Crystal record: ZrTi2Pd3GeSi2 (Cm)

ZrTi2Pd3GeSi2 was modelled from Ti3Pt3GeSi2 (Imm2; itself made from TiPtSi by substitution) by replacing Pt by Pd, then replacing 33.3% of the Ti by Zr in an ordered pattern.

How was it computed?
r2SCAN: meta-GGA DFT (VASP), gave the structure
HSE06: hybrid DFT (VASP), at the r2SCAN geometry
PBEsol: plane-wave DFT (VASP), relaxed for itself

Computing times, on virtual CPUs of a shared Intel Xeon server
Method | k-points | One run
r2SCAN (VASP) | 7×7×7 | not given
PBEsol (VASP) | 7×7×7 | not given
GLLB-SC (GPAW) | 7×7×7 | 6.5 min on 4 CPUs
HSE06 (VASP) | 4×4×4 | not given
One run is the wall time to compute the 9-atom cell from scratch, at fixed geometry with those k-points, plus any analysis of its bands, orbitals and charges, which differs between methods.

Optical values are for the mean permittivity over polarisations, from direct transitions, broadened by 0.1 eV or more, and lack excitons, local fields and phonons. They have a k-mesh of their own (10×10×10), which can leave them a few per cent off. For HSE06 they come from the transitions of r2SCAN, all moved by the difference between the direct gaps, which can jump by a few tenths of an eV where that gap changes its k-point or its bands. The onset of absorption is not the band gap. In tests on known crystals, it was typically 23% too low in PBEsol and 8% too low in r2SCAN, but 9% too high with the hybrid HSE06.

What does the calculation predict?
Property | r2SCAN | HSE06 | PBEsol
Band gap (eV) | 0.81 | 1.02 | 0.75
Formation energy (eV/atom) | −0.740 | n/a | −0.725
Volume per atom (Å³) | 17.55 | n/a | 17.22
Onset of strong absorption (10 per μm), in eV | 1.64 | 1.87 | 1.51

In r2SCAN the gap is indirect; the valence edge is mainly Ti d; the conduction edge is mainly Ti d and Pd d.

What is known of its stability?
At 0 K, the machine-learned potential SevenNet-l3i5 finds no imaginary vibration in a supercell of 36 atoms. Its r2SCAN energy of mixing from Ti3Pd3GeSi2 and Zr3Pd3GeSi2 in the Imm2 structure is +11 meV/atom.

Where are the atoms?
{"space_group": "Cm (No. 8)", "abc_angstrom": [13.95, 4.205, 5.956], "angles": [90, 115.26, 90], "sites": [["Si", "2a", 0.8344, 0, 0.8313], ["Si", "2a", 0.167, 0, 0.1715], ["Zr", "2a", 0.1661, 0, 0.6677], ["Ti", "2a", 0.8338, 0, 0.3353], ["Ti", "2a", 0.4999, 0, 0.9976], ["Ge", "2a", 0.4986, 0, 0.4949], ["Pd", "2a", 0.335, 0, 0.583], ["Pd", "2a", 0.9958, 0, 0.2315], ["Pd", "2a", 0.6695, 0, 0.9372]]}